Computed properties of Ti7NbN8 (C2/m)

The starting structure is that of TiN (Fm-3m), with 1/8 of the Ti replaced by Nb in one ordered arrangement.

Method
PBEsol: plane-wave DFT, gave the structure
PET-OMAD-S: machine-learned potential, relaxed for itself

Computing times, on virtual CPUs of a shared Intel Xeon (Granite Rapids) server
Method | k-points | One run
PBEsol | 10×6×10 | 4.4 min on 2 CPUs
PET-OMAD-S | n/a | under 1 s on 1 CPU
One run is the wall time to compute the 16-atom cell from scratch, at fixed geometry with those k-points, plus any analysis of its bands, orbitals and charges, which differs between methods.

The density of states is a broadened average over interpolated bands, and can be 20% or more from the value at the Fermi level itself. PBEsol: This metal's phonons change too much with the k-mesh or smearing to give. The k-mesh alone can make changes of about 3% in the density of states, so its trend here is hardly resolved.

Properties
Formation energy (eV/atom): PBEsol gives −1.833, PET-OMAD-S gives −1.867
Volume per atom (Å³): PBEsol gives 9.45, PET-OMAD-S gives 9.44
Bulk modulus (GPa): PBEsol gives 304, PET-OMAD-S gives 277
Density of states within 0.4 eV of E_F (states/eV per atom): PBEsol gives 0.42

It has no band gap in PBEsol, and the states at the Fermi level are mainly Ti d. The tight-binding model GFN1-xTB disagrees on the volume per atom, giving 8.61 Å³.

Stability
At 0 K, PBEsol finds no imaginary vibration at the zone centre, though PET-OMAD-S finds it unstable, with imaginary vibration in a supercell of 64 atoms (down to 158i cm⁻¹).

Structure
The crystal is monoclinic (C2/m). Its primitive cell in POSCAR format:
Ti7NbN8
1.0
0 2.9849 0
-0.4489 0 5.1599
9.8168 -1.4925 0.0001
N Ti Nb
8 7 1
Direct
0.8118 0.4365 0.6237
0.3121 0.9376 0.6243
0.436 0.3181 0.872
0.564 0.6819 0.128
0.6879 0.0624 0.3757
0.9343 0.8046 0.8687
0.0657 0.1954 0.1313
0.1882 0.5635 0.3763
0.7501 0.7507 0.5002
0.2499 0.2493 0.4998
0.3736 0.6222 0.7472
0.6264 0.3778 0.2528
0.8741 0.1254 0.7482
0 0.5 0
0.1259 0.8746 0.2518
0.5 0 0